VFeP8 (C2/c)

The starting structure is that of FeP4 (C2/c), with the Fe on one of its sites replaced by V.

Method
VASP relaxed the atoms and the lattice in PBE, with PBE PAW potentials (P, V_pv, Fe_pv), a 520 eV cutoff, Gaussian smearing of 0.1 eV and 6×6×3 k-points along the computed cell's own vectors. The spins are collinear and spin–orbit coupling is left out, so no moment has an orbital part. An atom's moment is the part within a sphere round it, so the atoms' moments needn't add up to the cell's. In a test, such moments on V to Ni lay typically 0.2 to 0.4 μB from measured ordered moments. In a test, a search of spin orders like the one below ended with antiparallel spins for three in four known antiferromagnets, and with parallel ones for seven in eight ferromagnets.

Computing times, on virtual CPUs of a shared server
Method | k-points | Work | Runs | Total CPU time
PBE (VASP) | 6×6×3 | 1 cell of 20 atoms, relaxed | 7 | 4.7 h
A total includes any relaxation, mostly from another method's geometry, and further runs for band edges, spin states, other properties or references, whose cells and meshes can differ.

The PBE formation energy is against the pure elements, each relaxed by the same method, and has no fitted corrections. In a test on known compounds, such values lay typically 0.05 eV per atom from measured enthalpies, and over 0.18 in one case of ten. It doesn't show whether the crystal is stable against other compounds.

Structure
The crystal is monoclinic, C2/c (No. 15), with a = 5.190 Å, b = 10.792 Å, c = 11.073 Å, β = 94.8°. These and the sites are of the conventional cell, and the computed one has 20 atoms.

Element | Site | Position | Spin moment in PBE (μB)
P | 8f | 0.0555, 0.5992, 0.0268 | 0.01
P | 8f | 0.0517, 0.0924, 0.5415 | 0.00
P | 8f | 0.3047, 0.0455, 0.2825 | −0.01
P | 8f | 0.1908, 0.2342, 0.2136 | −0.01
V | 4e | 0, 0.1139, 3/4 | 0.56
Fe | 4c | 1/4, 1/4, 0 | 0.75

Results
Net spin moment of the 20-atom cell: PBE gives 2.76 μB
Formation energy: PBE gives −0.305 eV/atom
Volume: PBE gives 15.45 Å³ per atom

In PBE the state given has parallel spins, and no gap or one of under 0.1 eV. Its spins started with sizes of 2.5 μB on V and 3 μB on Fe. The crystal was first relaxed from a start with parallel spins, and two other patterns of signs were then tried at that geometry. The first state is the one given. The nearest other had no atom with a moment of 0.1 μB or more, with a net moment of 0.00 μB for this cell, and lay 42 meV per atom of Fe or V above it. An order that wasn't tried may lie lower. The relaxation kept the symmetry of the atoms and their starting spins. Any distortions of under 0.02 Å were then averaged out.